Crystal record: Ni3Ru (R-3m)

Ni3Ru was built from Ni3Fe (Pmmn) by relaxing it anew from a structure of space group R-3m, then replacing Fe by Ru.

We optimised the atoms and lattice with plane-wave PBE in our DFT code, keeping the symmetry. We then ran r2SCAN (our DFT code) and LDA (VASP) on the result. For comparison we relaxed it with the machine-learned potential PET-OMat-S.

Computing times, on virtual CPUs of a shared Intel Xeon (Granite Rapids) server
Method | k-points | One run
PBE (our DFT code) | 18×18×18 | 1.7 min on 6 CPUs
LDA (VASP) | 18×18×18 | not given
r2SCAN (our DFT code) | 18×18×18 | 72 s on 8 CPUs
PET-OMat-S | n/a | under 1 s on 1 CPU
One run is the wall time to compute the 4-atom cell from scratch, at fixed geometry with those k-points, plus any analysis of its bands, orbitals and charges, which differs between methods.

The density of states is a broadened average over interpolated bands, and can be 20% or more from the value at the Fermi level itself. Bulk Ni3Ru was computed with parallel spins. At its relaxed geometry under PBE, the lower of two antiparallel starts ends within 15 meV per magnetic atom, so the true order is left open.

The crystal is trigonal, R-3m (No. 166, hexagonal axes), with a = 2.577 Å, c = 24.623 Å. Its sites are Ru 3a (0, 0, 0); Ni 6c (0, 0, 0.2482), 3b (0, 0, 1/2).

At 0 K, PBE finds no imaginary vibration at the zone centre. In PBE it is unstable against its elements.

Formation energy (eV/atom): PBE gives 0.112, PET-OMat-S gives 0.113
Spin moment per atom (μB): PBE gives 0.30, r2SCAN gives 0.63, LDA gives 0.21
Volume per atom (Å³): PBE gives 11.80, PET-OMat-S gives 11.71
Bulk modulus (GPa): PBE gives 218, PET-OMat-S gives 218
Density of states at E_F (states/eV per atom): PBE gives 1.70, r2SCAN gives 1.41, LDA gives 1.78
Shear modulus (GPa): PBE gives 105, PET-OMat-S gives 102
Debye temperature from elasticity (K): PBE gives 478, PET-OMat-S gives 471
Highest phonon at Γ (cm⁻¹): PBE gives 270, PET-OMat-S gives 282

It has no band gap in PBE, and the states at the Fermi level are mainly Ni d and Ru d.